Relaxed structures: HfGeO4

In HfGeO4, one Ge atom in 4 was replaced by W or Pb. All runs used one cell of 24 atoms, in which the atoms and the lattice relaxed.

W substituting for Ge in HfGeO4 (I41/a), 1 in 4, spin-polarized, relaxed in HSE06:
24
Lattice="-2.4459 -2.4253 -5.228 -2.4459 -2.4253 5.228 -4.9647 4.9236 0" pbc="T T T"
O -3.673 -0.841 -4.399
O -6.135 0.991 -4.242
Hf -7.392 0.055 -2.535
O -4.077 -1.099 -1.784
O -5.827 1.106 -1.648
O -1.549 -1.201 -0.905
O -6.531 -1.117 -0.853
O -8.254 1.227 -0.853
O -3.379 1.237 -0.905
Hf -4.909 -4.808 -0.018
Hf -4.911 -0.006 -0.018
Ge -7.379 2.485 0.019
Ge -2.514 2.475 0.019
O -3.701 -1.548 0.829
O -6.204 1.544 0.986
O -5.911 -0.858 1.687
O -1.141 -0.858 1.741
O -3.788 0.894 1.741
O -8.874 0.967 1.687
W -7.392 0.055 2.516
Hf -4.91 -2.407 2.581
Ge -2.464 0.018 2.559
O -3.297 -1.29 3.444
O -6.512 1.429 3.58

W substituting for Ge in HfGeO4 (I41/a), 1 in 4, spin-polarized, relaxed in PBEsol:
24
Lattice="-2.461 -2.4785 -5.2156 -2.461 -2.4785 5.2156 -4.8517 4.887 0" pbc="T T T"
O -3.639 -0.89 -4.382
O -6.139 0.871 -4.265
Ge -4.904 -2.496 -2.579
Hf -7.33 -0.053 -2.583
W -4.869 2.426 -2.493
O -4.021 -1.149 -1.761
O -5.798 0.978 -1.642
O -1.483 -1.294 -0.961
O -3.404 1.259 -0.961
O -6.455 -1.237 -0.876
O -8.206 1.132 -0.876
Hf -4.92 -4.912 0.014
Hf -4.889 -0.08 0.014
Ge -7.279 2.382 -0.016
O -3.708 -1.624 0.834
O -6.06 1.502 0.95
O -5.933 -0.932 1.683
O -1.152 -0.866 1.724
O -8.728 0.826 1.683
O -3.735 0.831 1.724
Hf -4.904 -2.496 2.543
O -3.327 -1.364 3.454
O -6.401 1.395 3.574
Ge -4.92 -0.008 5.199

W substituting for Ge in HfGeO4 (I41/a), 1 in 4, spin-polarized, relaxed in r2SCAN:
24
Lattice="-2.4529 -2.4465 -5.235 -2.4529 -2.4465 5.235 -4.9283 4.9157 0" pbc="T T T"
O -3.664 -0.858 -4.408
O -6.148 0.944 -4.269
Hf -7.376 0.017 -2.561
O -4.062 -1.119 -1.784
O -5.819 1.053 -1.657
O -6.514 -1.16 -0.855
O -1.53 -1.232 -0.921
O -8.237 1.194 -0.855
O -3.387 1.244 -0.921
Hf -4.915 -4.848 -0.007
Hf -4.908 -0.034 -0.007
Ge -7.348 2.452 0.007
Ge -2.498 2.475 0.007
O -3.706 -1.578 0.827
O -6.15 1.537 0.966
O -5.918 -0.885 1.694
O -1.144 -0.858 1.745
O -8.833 0.919 1.694
O -3.773 0.87 1.745
Hf -4.911 -2.441 2.576
W -7.376 0.017 2.598
Ge -2.459 0.006 2.591
O -3.307 -1.316 3.451
O -6.479 1.427 3.578

W substituting for Ge in HfGeO4 (I41/a), 1 in 4, spin-polarized, relaxed in r2SCAN+rVV10:
24
Lattice="-2.4466 -2.4365 -5.2158 -2.4466 -2.4365 5.2158 -4.9267 4.9067 0" pbc="T T T"
O -3.661 -0.855 -4.386
O -6.132 0.955 -4.243
Hf -7.365 0.025 -2.547
O -4.056 -1.112 -1.774
O -5.813 1.066 -1.643
O -1.53 -1.222 -0.92
O -6.502 -1.149 -0.856
O -8.227 1.199 -0.856
O -3.38 1.239 -0.92
Hf -4.905 -4.829 -0.009
Hf -4.898 -0.027 -0.009
Ge -7.34 2.454 0.009
Ge -2.497 2.469 0.009
O -3.695 -1.565 0.829
O -6.151 1.532 0.972
O -5.905 -0.878 1.683
O -1.14 -0.859 1.734
O -8.825 0.929 1.683
O -3.77 0.876 1.734
Hf -4.902 -2.428 2.57
W -7.365 0.025 2.569
Ge -2.455 0.008 2.573
O -3.3 -1.307 3.442
O -6.47 1.421 3.573

Pb substituting for Ge in HfGeO4 (I41/a), 1 in 4, relaxed in HSE06:
24
Lattice="-2.4716 -2.4647 -5.275 -2.4716 -2.4647 5.275 -4.9622 4.9485 0" pbc="T T T"
O -3.712 -0.863 -4.429
O -6.239 0.925 -4.368
Hf -7.429 0.014 -2.614
O -4.089 -1.144 -1.79
O -5.869 0.967 -1.681
O -1.558 -1.206 -0.894
O -3.394 1.215 -0.894
O -6.572 -1.186 -0.847
O -8.286 1.215 -0.847
Hf -4.967 -4.856 -0.011
Hf -4.928 -0.064 -0.011
Ge -7.396 2.478 0.008
Ge -2.519 2.48 0.008
O -3.712 -1.592 0.845
O -6.147 1.569 0.907
O -5.892 -0.914 1.699
O -8.966 0.943 1.699
O -1.157 -0.861 1.773
O -3.795 0.871 1.773
Hf -4.948 -2.46 2.63
Pb -7.429 0.014 2.624
Ge -2.476 0.005 2.613
O -3.335 -1.312 3.485
O -6.517 1.526 3.594

Pb substituting for Ge in HfGeO4 (I41/a), 1 in 4, relaxed in PBEsol:
24
Lattice="-2.4722 -2.4625 -5.2653 -2.4722 -2.4625 5.2653 -4.971 4.9515 0" pbc="T T T"
O -3.722 -0.877 -4.408
O -6.251 0.946 -4.347
Hf -7.437 0.02 -2.607
O -4.082 -1.135 -1.778
O -5.891 0.97 -1.658
O -6.562 -1.18 -0.857
O -1.548 -1.2 -0.902
O -8.311 1.22 -0.857
O -3.41 1.213 -0.902
Hf -4.974 -4.852 -0.012
Hf -4.928 -0.06 -0.012
Ge -7.402 2.481 0.009
Ge -2.526 2.484 0.009
O -3.707 -1.572 0.858
O -6.15 1.556 0.918
O -4.018 -3.987 1.681
O -5.885 -0.925 1.681
O -1.15 -0.876 1.76
O -3.808 0.889 1.76
Hf -4.951 -2.456 2.63
Pb -7.437 0.02 2.608
Ge -2.479 0.007 2.6
O -3.348 -1.315 3.488
O -6.51 1.532 3.607

Pb substituting for Ge in HfGeO4 (I41/a), 1 in 4, relaxed in r2SCAN:
24
Lattice="-2.4745 -2.4662 -5.2823 -2.4745 -2.4662 5.2823 -4.9707 4.9539 0" pbc="T T T"
O -3.724 -0.869 -4.437
O -6.249 0.934 -4.373
Hf -7.44 0.016 -2.618
O -4.092 -1.142 -1.793
O -5.884 0.962 -1.68
O -1.554 -1.207 -0.895
O -3.406 1.218 -0.895
O -6.577 -1.187 -0.847
O -8.302 1.22 -0.847
Hf -4.975 -4.856 -0.012
Hf -4.934 -0.065 -0.012
Ge -7.405 2.481 0.008
Ge -2.526 2.484 0.008
O -3.711 -1.586 0.845
O -6.156 1.564 0.909
O -4.021 -4.002 1.7
O -5.888 -0.92 1.7
O -1.157 -0.867 1.777
O -3.803 0.877 1.777
Hf -4.954 -2.461 2.638
Pb -7.44 0.016 2.622
Ge -2.48 0.005 2.613
O -3.343 -1.314 3.489
O -6.521 1.537 3.603

Pb substituting for Ge in HfGeO4 (I41/a), 1 in 4, relaxed in r2SCAN+rVV10:
24
Lattice="-2.4694 -2.4609 -5.2624 -2.4694 -2.4609 5.2624 -4.9611 4.9443 0" pbc="T T T"
O -3.717 -0.867 -4.414
O -6.237 0.934 -4.353
Hf -7.425 0.017 -2.608
O -4.082 -1.14 -1.782
O -5.872 0.963 -1.669
O -1.552 -1.205 -0.896
O -3.398 1.216 -0.896
O -6.563 -1.185 -0.849
O -8.287 1.218 -0.849
Hf -4.967 -4.847 -0.011
Hf -4.922 -0.063 -0.011
Ge -7.39 2.476 0.008
Ge -2.521 2.48 0.008
O -3.702 -1.583 0.849
O -6.143 1.561 0.909
O -4.011 -3.993 1.689
O -5.877 -0.918 1.689
O -1.155 -0.866 1.766
O -3.795 0.877 1.766
Hf -4.944 -2.455 2.628
Pb -7.425 0.017 2.61
Ge -2.475 0.006 2.603
O -3.337 -1.309 3.48
O -6.508 1.532 3.593
